Relaxed structures: RbBr

The amount of S in RbBr was varied, by putting it in place of one Br atom in cells of 32, 16 and 8 atoms. In each cell the atoms and the lattice relaxed.

RbBr (Fm-3m), relaxed in SCAN (GPAW):
{"group": "Fm-3m", "cell": {"a": 6.89}, "sites": [["Br", "4b", 0, 0, 0.5], ["Rb", "4a", 0, 0, 0]]}

S substituting for Br in RbBr (Fm-3m), 6.25% S, spin-polarized, relaxed in r2SCAN (VASP):
{"group": "Im-3m", "cell": {"a": 13.84}, "sites": [["Br", "6b", 0, 0, 0.5], ["Br", "24h", 0, 0.2499, 0.2499], ["Rb", "8c", 0.25, 0.25, 0.25], ["Rb", "12d", 0, 0.25, 0.5], ["Rb", "12e", 0, 0, 0.2485], ["S", "2a", 0, 0, 0]]}

S substituting for Br in RbBr (Fm-3m), 6.25% S, spin-polarized, relaxed in PBEsol (GPAW):
{"group": "Im-3m", "cell": {"a": 13.667}, "sites": [["Br", "6b", 0, 0, 0.5], ["Br", "24h", 0, 0.2499, 0.2499], ["Rb", "8c", 0.25, 0.25, 0.25], ["Rb", "12d", 0, 0.25, 0.5], ["Rb", "12e", 0, 0, 0.2481], ["S", "2a", 0, 0, 0]]}

S substituting for Br in RbBr (Fm-3m), 6.25% S, spin-polarized, relaxed in WC (SIESTA):
{"group": "Im-3m", "cell": {"a": 13.743}, "sites": [["Br", "6b", 0, 0, 0.5], ["Br", "24h", 0, 0.2498, 0.2498], ["Rb", "8c", 0.25, 0.25, 0.25], ["Rb", "12d", 0, 0.25, 0.5], ["Rb", "12e", 0, 0, 0.2481], ["S", "2a", 0, 0, 0]]}

S substituting for Br in RbBr (Fm-3m), 12.5% S, spin-polarized, relaxed in r2SCAN (VASP):
{"group": "Fm-3m", "cell": {"a": 13.826}, "sites": [["Br", "4a", 0, 0, 0], ["Br", "24d", 0, 0.25, 0.25], ["Rb", "8c", 0.25, 0.25, 0.25], ["Rb", "24e", 0, 0, 0.2511], ["S", "4b", 0, 0, 0.5]]}

S substituting for Br in RbBr (Fm-3m), 12.5% S, spin-polarized, relaxed in PBEsol (GPAW):
{"group": "Fm-3m", "cell": {"a": 13.649}, "sites": [["Br", "4a", 0, 0, 0], ["Br", "24d", 0, 0.25, 0.25], ["Rb", "8c", 0.25, 0.25, 0.25], ["Rb", "24e", 0, 0, 0.2515], ["S", "4b", 0, 0, 0.5]]}

S substituting for Br in RbBr (Fm-3m), 12.5% S, spin-polarized, relaxed in WC (SIESTA):
{"group": "Fm-3m", "cell": {"a": 13.728}, "sites": [["Br", "4a", 0, 0, 0], ["Br", "24d", 0, 0.25, 0.25], ["Rb", "8c", 0.25, 0.25, 0.25], ["Rb", "24e", 0, 0, 0.2515], ["S", "4b", 0, 0, 0.5]]}

S substituting for Br in RbBr (Fm-3m), 25% S, spin-polarized, relaxed in r2SCAN (VASP):
{"group": "Pm-3m", "cell": {"a": 6.881}, "sites": [["Br", "3d", 0, 0, 0.5], ["Rb", "1a", 0, 0, 0], ["Rb", "3c", 0, 0.5, 0.5], ["S", "1b", 0.5, 0.5, 0.5]]}

S substituting for Br in RbBr (Fm-3m), 25% S, spin-polarized, relaxed in PBEsol (GPAW):
{"group": "Pm-3m", "cell": {"a": 6.788}, "sites": [["Br", "3d", 0, 0, 0.5], ["Rb", "1a", 0, 0, 0], ["Rb", "3c", 0, 0.5, 0.5], ["S", "1b", 0.5, 0.5, 0.5]]}

S substituting for Br in RbBr (Fm-3m), 25% S, spin-polarized, relaxed in PBE (Quantum ESPRESSO):
{"group": "Pm-3m", "cell": {"a": 6.966}, "sites": [["Br", "3d", 0, 0, 0.5], ["Rb", "1a", 0, 0, 0], ["Rb", "3c", 0, 0.5, 0.5], ["S", "1b", 0.5, 0.5, 0.5]]}

S substituting for Br in RbBr (Fm-3m), 25% S, spin-polarized, relaxed in SCAN (GPAW):
{"group": "Pm-3m", "cell": {"a": 6.841}, "sites": [["Br", "3d", 0, 0, 0.5], ["Rb", "1a", 0, 0, 0], ["Rb", "3c", 0, 0.5, 0.5], ["S", "1b", 0.5, 0.5, 0.5]]}

S substituting for Br in RbBr (Fm-3m), 25% S, spin-polarized, relaxed in WC (SIESTA):
{"group": "Pm-3m", "cell": {"a": 6.825}, "sites": [["Br", "3d", 0, 0, 0.5], ["Rb", "1a", 0, 0, 0], ["Rb", "3c", 0, 0.5, 0.5], ["S", "1b", 0.5, 0.5, 0.5]]}
